Relaxed structures: PbPdHfO4

In PbPdHfO4, every Pd atom was replaced by Ni or Pt. Each began in the structure of PbPdHfO4, and the atoms and the lattice relaxed within its symmetry.

PbPtHfO4 (I4mm), held on the lattice of PbPdHfO4, relaxed in rVV10:
{"group": "I4mm", "cell": {"a": 3.723, "c": 14.473}, "sites": [["Hf", "2a", 0, 0, 0.635], ["O", "2a", 0, 0, 0.1786], ["O", "2a", 0, 0, 0.7708], ["O", "4b", 0, 0.5, 0.0439], ["Pb", "2a", 0, 0, 0.3313], ["Pt", "2a", 0, 0, 0.9964]]}
